Computed properties of HgGeSe (Pmn21)

The starting structure is a calculated one from the Alexandria database (agm003604432).

PBEsol: plane-wave DFT (our DFT code), gave the structure
PET-OMat-S: machine-learned potential, relaxed for itself
r2SCAN: meta-GGA DFT (our DFT code), relaxed for itself

Computing times, on virtual CPUs of a shared AMD EPYC server
Method | k-points | One run
PBEsol (our DFT code) | 7×4×5 | 49 s on 1 CPU
r2SCAN (our DFT code) | 7×4×5 | 37 s on 1 CPU
HLE17 (VASP) | 7×4×5 | not given
HISS (our DFT code) | 4×2×3 | 84 s on 1 CPU
HSE06 (VASP) | 4×2×3 | not given
PET-OMat-S | n/a | under 1 s on 1 CPU
One run is the wall time to compute the 6-atom cell from scratch, at fixed geometry with those k-points, plus any analysis of its bands, orbitals and charges, which differs between methods. Semilocal runs correct the energies, forces and stresses of HISS (our DFT code) and HSE06 (VASP) for a coarse k-mesh, and a single run's time leaves them out.

Spin-orbit coupling is left out of the properties listed below, though the crystal holds Hg.

Property | PBEsol | PET-OMat-S | r2SCAN
Band gap (eV) | 0.00 | n/a | 0.78
Formation energy (eV/atom) | −0.103 | −0.148 | −0.099
Volume per atom (Å³) | 24.73 | 29.15 | 27.77
Harmonic-mean electron mass (m_e) | n/a | n/a | 0.258
Harmonic-mean hole mass (m_e) | n/a | n/a | 0.53
Highest TO phonon at Γ (cm⁻¹) | 191 | 219 | 227

It has no band gap in PBEsol. It has none in HISS or HSE06 either.

At 0 K, PBEsol finds it unstable against strain, though r2SCAN finds no imaginary vibration at the zone centre.

The crystal is orthorhombic (Pmn21). Its primitive cell in extended XYZ format, in Å:
6
Lattice="3.7473 0 0 0 7.1044 0 0 0 5.5738" pbc="T T T"
Ge 0 4.475 2.834
Ge 1.874 2.63 0.047
Se 0 4.406 0.242
Se 1.874 2.698 3.028
Hg 0 0.315 5.555
Hg 1.874 6.789 2.768

Hg has 2 Ge at 2.98 and 1 Se at 3.02 Å.